Relaxed structures: AlN

A uniaxial stress strained AlN along [11-20]. Positive strain is tensile. The atoms and the rest of the lattice relaxed, so that the only stress is the imposed one.

AlN (P63mc), -1.5% uniaxial strain along [11-20], relaxed in PBE (VASP):
{"group": "Cmc2_1", "cell": {"a": 3.082, "b": 5.442, "c": 5.031}, "sites": [["Al", "4a", 0, 0.3339, 0.5], ["N", "4a", 0, 0.3352, 0.12]]}

AlN (P63mc), -3% uniaxial strain along [11-20], relaxed in PBE (VASP):
{"group": "Cmc2_1", "cell": {"a": 3.035, "b": 5.465, "c": 5.044}, "sites": [["Al", "4a", 0, 0.3344, 0.4993], ["N", "4a", 0, 0.3369, 0.1207]]}

AlN (P63mc), -4.5% uniaxial strain along [11-20], relaxed in PBE (VASP):
{"group": "Cmc2_1", "cell": {"a": 2.988, "b": 5.486, "c": 5.057}, "sites": [["Al", "4a", 0, 0.335, 0.4986], ["N", "4a", 0, 0.3387, 0.1214]]}

AlN (P63mc), -4.5% uniaxial strain along [11-20], other dimensions held, relaxed in PBE (VASP):
{"group": "Cmc2_1", "cell": {"a": 2.988, "b": 5.419, "c": 5.016}, "sites": [["Al", "4a", 0, 0.3348, 0.4987], ["N", "4a", 0, 0.3378, 0.1213]]}
